Relaxed structures: Sc3CuIn3Si2

In Sc3CuIn3Si2, every Cu atom was replaced by Li, Zn or Rh. Each began in the structure of Sc3CuIn3Si2, and the atoms and the lattice relaxed within its symmetry.

Sc3CuIn3Si2 (P-62m), relaxed in PBEsol (our DFT code):
{"group": "P-62m", "cell": {"a": 7.031, "c": 3.93}, "sites": [["Cu", "1a", 0, 0, 0], ["In", "3g", 0, 0.252, 0.5], ["Sc", "3f", 0, 0.5954, 0], ["Si", "2d", "1/3", "2/3", 0.5]]}

Sc3CuIn3Si2 (P-62m), relaxed in AM05 (VASP):
{"group": "P-62m", "cell": {"a": 7.028, "c": 3.932}, "sites": [["Cu", "1a", 0, 0, 0], ["In", "3g", 0, 0.2521, 0.5], ["Sc", "3f", 0, 0.5946, 0], ["Si", "2d", "1/3", "2/3", 0.5]]}

Sc3CuIn3Si2 (P-62m), relaxed in BEEF-vdW (VASP):
{"group": "P-62m", "cell": {"a": 7.164, "c": 3.976}, "sites": [["Cu", "1a", 0, 0, 0], ["In", "3g", 0, 0.2539, 0.5], ["Sc", "3f", 0, 0.5954, 0], ["Si", "2d", "1/3", "2/3", 0.5]]}

Sc3CuIn3Si2 (P-62m), relaxed in r2SCAN+D3(BJ)-ATM+SOC (our DFT code):
{"group": "P-62m", "cell": {"a": 7.045, "c": 3.958}, "sites": [["Cu", "1a", 0, 0, 0], ["In", "3g", 0, 0.2516, 0.5], ["Sc", "3f", 0, 0.5956, 0], ["Si", "2d", "1/3", "2/3", 0.5]]}

Sc3CuIn3Si2 (P-62m), relaxed in HSE06 (our DFT code):
{"group": "P-62m", "cell": {"a": 7.083, "c": 3.983}, "sites": [["Cu", "1a", 0, 0, 0], ["In", "3g", 0, 0.2517, 0.5], ["Sc", "3f", 0, 0.5946, 0], ["Si", "2d", "1/3", "2/3", 0.5]]}

Sc3LiIn3Si2 (P-62m), relaxed in PBEsol (our DFT code):
{"group": "P-62m", "cell": {"a": 7.121, "c": 3.856}, "sites": [["In", "3g", 0, 0.2552, 0.5], ["Li", "1a", 0, 0, 0], ["Sc", "3f", 0, 0.5909, 0], ["Si", "2d", "1/3", "2/3", 0.5]]}

Sc3LiIn3Si2 (P-62m), relaxed in AM05 (VASP):
{"group": "P-62m", "cell": {"a": 7.14, "c": 3.834}, "sites": [["In", "3g", 0, 0.2561, 0.5], ["Li", "1a", 0, 0, 0], ["Sc", "3f", 0, 0.5915, 0], ["Si", "2d", "1/3", "2/3", 0.5]]}

Sc3LiIn3Si2 (P-62m), relaxed in BEEF-vdW (VASP):
{"group": "P-62m", "cell": {"a": 7.286, "c": 3.844}, "sites": [["In", "3g", 0, 0.2566, 0.5], ["Li", "1a", 0, 0, 0], ["Sc", "3f", 0, 0.5916, 0], ["Si", "2d", "1/3", "2/3", 0.5]]}

Sc3LiIn3Si2 (P-62m), relaxed in r2SCAN+D3(BJ)-ATM+SOC (our DFT code):
{"group": "P-62m", "cell": {"a": 7.105, "c": 3.923}, "sites": [["In", "3g", 0, 0.2541, 0.5], ["Li", "1a", 0, 0, 0], ["Sc", "3f", 0, 0.59, 0], ["Si", "2d", "1/3", "2/3", 0.5]]}

Sc3LiIn3Si2 (P-62m), relaxed in HSE06 (our DFT code):
{"group": "P-62m", "cell": {"a": 7.134, "c": 3.943}, "sites": [["In", "3g", 0, 0.2538, 0.5], ["Li", "1a", 0, 0, 0], ["Sc", "3f", 0, 0.5894, 0], ["Si", "2d", "1/3", "2/3", 0.5]]}

Sc3ZnIn3Si2 (P-62m), relaxed in PBEsol (our DFT code):
{"group": "P-62m", "cell": {"a": 7.116, "c": 3.933}, "sites": [["In", "3g", 0, 0.2611, 0.5], ["Sc", "3f", 0, 0.6019, 0], ["Si", "2d", "1/3", "2/3", 0.5], ["Zn", "1a", 0, 0, 0]]}

Sc3ZnIn3Si2 (P-62m), relaxed in AM05 (VASP):
{"group": "P-62m", "cell": {"a": 7.115, "c": 3.933}, "sites": [["In", "3g", 0, 0.2609, 0.5], ["Sc", "3f", 0, 0.6013, 0], ["Si", "2d", "1/3", "2/3", 0.5], ["Zn", "1a", 0, 0, 0]]}

Sc3ZnIn3Si2 (P-62m), relaxed in BEEF-vdW (VASP):
{"group": "P-62m", "cell": {"a": 7.24, "c": 3.995}, "sites": [["In", "3g", 0, 0.2626, 0.5], ["Sc", "3f", 0, 0.6014, 0], ["Si", "2d", "1/3", "2/3", 0.5], ["Zn", "1a", 0, 0, 0]]}

Sc3ZnIn3Si2 (P-62m), relaxed in r2SCAN+D3(BJ)-ATM+SOC (our DFT code):
{"group": "P-62m", "cell": {"a": 7.131, "c": 3.961}, "sites": [["In", "3g", 0, 0.2606, 0.5], ["Sc", "3f", 0, 0.6019, 0], ["Si", "2d", "1/3", "2/3", 0.5], ["Zn", "1a", 0, 0, 0]]}

Sc3ZnIn3Si2 (P-62m), relaxed in HSE06 (our DFT code):
{"group": "P-62m", "cell": {"a": 7.168, "c": 3.99}, "sites": [["In", "3g", 0, 0.2605, 0.5], ["Sc", "3f", 0, 0.6007, 0], ["Si", "2d", "1/3", "2/3", 0.5], ["Zn", "1a", 0, 0, 0]]}

Sc3RhIn3Si2 (P-62m), relaxed in PBEsol (our DFT code):
{"group": "P-62m", "cell": {"a": 6.955, "c": 4.059}, "sites": [["In", "3g", 0, 0.2539, 0.5], ["Rh", "1a", 0, 0, 0], ["Sc", "3f", 0, 0.5925, 0], ["Si", "2d", "1/3", "2/3", 0.5]]}

Sc3RhIn3Si2 (P-62m), relaxed in AM05 (VASP):
{"group": "P-62m", "cell": {"a": 6.949, "c": 4.062}, "sites": [["In", "3g", 0, 0.2537, 0.5], ["Rh", "1a", 0, 0, 0], ["Sc", "3f", 0, 0.5918, 0], ["Si", "2d", "1/3", "2/3", 0.5]]}

Sc3RhIn3Si2 (P-62m), relaxed in BEEF-vdW (VASP):
{"group": "P-62m", "cell": {"a": 7.069, "c": 4.111}, "sites": [["In", "3g", 0, 0.2549, 0.5], ["Rh", "1a", 0, 0, 0], ["Sc", "3f", 0, 0.5918, 0], ["Si", "2d", "1/3", "2/3", 0.5]]}

Sc3RhIn3Si2 (P-62m), relaxed in r2SCAN+D3(BJ)-ATM+SOC (our DFT code):
{"group": "P-62m", "cell": {"a": 6.968, "c": 4.092}, "sites": [["In", "3g", 0, 0.2534, 0.5], ["Rh", "1a", 0, 0, 0], ["Sc", "3f", 0, 0.5921, 0], ["Si", "2d", "1/3", "2/3", 0.5]]}

Sc3RhIn3Si2 (P-62m), relaxed in HSE06 (our DFT code):
{"group": "P-62m", "cell": {"a": 6.983, "c": 4.107}, "sites": [["In", "3g", 0, 0.2524, 0.5], ["Rh", "1a", 0, 0, 0], ["Sc", "3f", 0, 0.592, 0], ["Si", "2d", "1/3", "2/3", 0.5]]}

Sc3LiIn3Si2 (P-62m), held on the lattice of Sc3CuIn3Si2, relaxed in r2SCAN (our DFT code):
{"group": "P-62m", "cell": {"a": 7.077, "c": 3.978}, "sites": [["In", "3g", 0, 0.2533, 0.5], ["Li", "1a", 0, 0, 0], ["Sc", "3f", 0, 0.5886, 0], ["Si", "2d", "1/3", "2/3", 0.5]]}

Sc3LiIn3Si2 (P-62m), held on the lattice of Sc3CuIn3Si2, relaxed in PBEsol (our DFT code):
{"group": "P-62m", "cell": {"a": 7.031, "c": 3.93}, "sites": [["In", "3g", 0, 0.253, 0.5], ["Li", "1a", 0, 0, 0], ["Sc", "3f", 0, 0.5885, 0], ["Si", "2d", "1/3", "2/3", 0.5]]}

Sc3LiIn3Si2 (P-62m), held on the lattice of Sc3CuIn3Si2, relaxed in AM05 (VASP):
{"group": "P-62m", "cell": {"a": 7.028, "c": 3.932}, "sites": [["In", "3g", 0, 0.2533, 0.5], ["Li", "1a", 0, 0, 0], ["Sc", "3f", 0, 0.5883, 0], ["Si", "2d", "1/3", "2/3", 0.5]]}

Sc3LiIn3Si2 (P-62m), held on the lattice of Sc3CuIn3Si2, relaxed in BEEF-vdW (VASP):
{"group": "P-62m", "cell": {"a": 7.164, "c": 3.977}, "sites": [["In", "3g", 0, 0.2537, 0.5], ["Li", "1a", 0, 0, 0], ["Sc", "3f", 0, 0.5883, 0], ["Si", "2d", "1/3", "2/3", 0.5]]}

Sc3LiIn3Si2 (P-62m), held on the lattice of Sc3CuIn3Si2, relaxed in r2SCAN+D3(BJ)-ATM+SOC (our DFT code):
{"group": "P-62m", "cell": {"a": 7.045, "c": 3.958}, "sites": [["In", "3g", 0, 0.2531, 0.5], ["Li", "1a", 0, 0, 0], ["Sc", "3f", 0, 0.5889, 0], ["Si", "2d", "1/3", "2/3", 0.5]]}

Sc3LiIn3Si2 (P-62m), held on the lattice of Sc3CuIn3Si2, relaxed in HSE06 (our DFT code):
{"group": "P-62m", "cell": {"a": 7.083, "c": 3.984}, "sites": [["In", "3g", 0, 0.2529, 0.5], ["Li", "1a", 0, 0, 0], ["Sc", "3f", 0, 0.5882, 0], ["Si", "2d", "1/3", "2/3", 0.5]]}
